Relaxed structures: AlGaPAs

In AlGaPAs, every P atom was replaced by N or Sb. Each began in the structure of AlGaPAs, and the atoms and the lattice relaxed within its symmetry.

AlGaPAs (Cm), relaxed in r2SCAN (VASP):
{"group": "Cm", "cell": {"a": 13.062, "b": 3.937, "c": 6.815, "beta": 100.05}, "sites": [["Al", "2a", 0.2537, 0, 0.7517], ["Al", "2a", 0.4959, 0, 0.4994], ["As", "2a", 0.0627, 0.5, 0.1883], ["As", "2a", 0.063, 0, 0.687], ["Ga", "2a", 0.2534, 0.5, 0.2503], ["Ga", "2a", 0.4967, 0.5, 0.9988], ["P", "2a", 0.312, 0, 0.4374], ["P", "2a", 0.3125, 0.5, 0.9371]]}

AlGaPAs (Cm), relaxed in PBEsol (VASP):
{"group": "Cm", "cell": {"a": 13.053, "b": 3.934, "c": 6.811, "beta": 100.04}, "sites": [["Al", "2a", 0.0044, 0.5, 0.5008], ["Al", "2a", 0.2459, 0.5, 0.2483], ["As", "2a", 0.437, 0.5, 0.3122], ["As", "2a", 0.4371, 0, 0.812], ["Ga", "2a", 0.0035, 0, 0.0009], ["Ga", "2a", 0.2465, 0, 0.7499], ["P", "2a", 0.1872, 0, 0.0622], ["P", "2a", 0.1884, 0.5, 0.5636]]}

AlGaNAs (Cm), relaxed in r2SCAN (VASP):
{"group": "Cm", "cell": {"a": 12.114, "b": 3.547, "c": 6.187, "beta": 99.89}, "sites": [["Al", "2a", 0.0281, 0.5, 0.5054], ["Al", "2a", 0.227, 0.5, 0.2413], ["As", "2a", 0.4307, 0.5, 0.3165], ["As", "2a", 0.4365, 0, 0.8074], ["Ga", "2a", 0.0225, 0, 0.0154], ["Ga", "2a", 0.2325, 0, 0.7406], ["N", "2a", 0.1849, 0.5, 0.5487], ["N", "2a", 0.1878, 0, 0.0747]]}

AlGaNAs (Cm), relaxed in PBEsol (VASP):
{"group": "Cm", "cell": {"a": 12.208, "b": 3.536, "c": 6.131, "beta": 99.87}, "sites": [["Al", "2a", 0.2742, 0, 0.7594], ["Al", "2a", 0.4698, 0, 0.494], ["As", "2a", 0.0652, 0.5, 0.1929], ["As", "2a", 0.0704, 0, 0.6833], ["Ga", "2a", 0.2692, 0.5, 0.2588], ["Ga", "2a", 0.4754, 0.5, 0.9848], ["N", "2a", 0.3119, 0.5, 0.9266], ["N", "2a", 0.3139, 0, 0.4502]]}

AlGaSbAs (Cm), relaxed in r2SCAN (VASP):
{"group": "Cm", "cell": {"a": 13.909, "b": 4.188, "c": 7.249, "beta": 100.04}, "sites": [["Al", "2a", 0.2591, 0.5, 0.2529], ["Al", "2a", 0.4921, 0, 0.4976], ["As", "2a", 0.4366, 0, 0.8119], ["As", "2a", 0.4386, 0.5, 0.3129], ["Ga", "2a", 0.2569, 0, 0.7531], ["Ga", "2a", 0.493, 0.5, 0.9964], ["Sb", "2a", 0.1868, 0, 0.0624], ["Sb", "2a", 0.187, 0.5, 0.5628]]}

AlGaSbAs (Cm), relaxed in PBEsol (VASP):
{"group": "Cm", "cell": {"a": 13.888, "b": 4.182, "c": 7.237, "beta": 100.04}, "sites": [["Al", "2a", 0.0081, 0.5, 0.5022], ["Al", "2a", 0.2408, 0, 0.7471], ["As", "2a", 0.0609, 0, 0.6877], ["As", "2a", 0.0634, 0.5, 0.1874], ["Ga", "2a", 0.0071, 0, 0.0039], ["Ga", "2a", 0.243, 0.5, 0.2469], ["Sb", "2a", 0.3131, 0, 0.4368], ["Sb", "2a", 0.3136, 0.5, 0.9381]]}
